Crystal record: Pt4Ta3Nb (I4/mmm)

This crystal was modelled from CoV (P4/mmm) by replacing 25% of the V by Nb in an ordered pattern, then replacing Co by Pt, then replacing V by Ta.

Method
r2SCAN: meta-GGA DFT, gave the structure
HSE06: hybrid DFT, relaxed for itself
PBEsol: plane-wave DFT, relaxed for itself
PET-MAD-S 1.6: machine-learned potential, relaxed for itself

Computing times, on virtual CPUs of a shared Intel Xeon server
Method | k-points | One run
r2SCAN | 9×9×9 | 4.2 min on 1 CPU
PBEsol | 9×9×9 | 2.4 min on 1 CPU
r2SCAN+D3(BJ) | 9×9×9 | 4.1 min on 2 CPUs
HSE06 | 7×7×7 | 1.9 min on 8 CPUs
PET-MAD-S 1.6 | n/a | under 1 s on 1 CPU
One run is the wall time to compute the 8-atom cell from scratch, at fixed geometry with those k-points, plus any analysis of its bands, orbitals and charges, which differs between methods.

HSE06 tends to make a metal's bands too wide and its moments too large, so a GGA is often nearer to measurement. The density of states is a broadened average over interpolated bands, and can be 20% or more from the value at the Fermi level itself.

Structure
The crystal is tetragonal (I4/mmm). Its primitive cell in extended XYZ format, in Å:
8
Lattice="2.8041 2.8041 4.1031 -2.8041 2.8041 -4.1031 -2.8041 -2.8041 4.1031" pbc="T T T"
Nb 0 0 0
Ta -2.804 0 0
Ta 0 0 4.103
Ta 0 2.804 0
Pt 1.402 1.402 2.052
Pt -1.402 1.402 2.052
Pt -1.402 -1.402 2.052
Pt -1.402 1.402 -2.052

Properties
Property | r2SCAN | HSE06 | PBEsol | PET-MAD-S 1.6
Formation energy (eV/atom) | −0.694 | −0.778 | −0.671 | −0.672
Volume per atom (Å³) | 16.13 | 16.00 | 15.87 | 16.17
Bulk modulus (GPa) | n/a | n/a | 268 | 230
Density of states at E_F (states/eV per atom) | 0.52 | 0.38 | 0.56 | n/a
Shear modulus (GPa) | n/a | n/a | 131 | 115
Debye temperature from elasticity (K) | n/a | n/a | 352 | 330
Highest phonon at Γ (cm⁻¹) | 233 | 239 | 235 | 242

It has no band gap in r2SCAN, and the states at the Fermi level are mainly Ta d and Pt d. It has none in HSE06 either.

Stability
At 0 K, r2SCAN finds no imaginary vibration at the zone centre.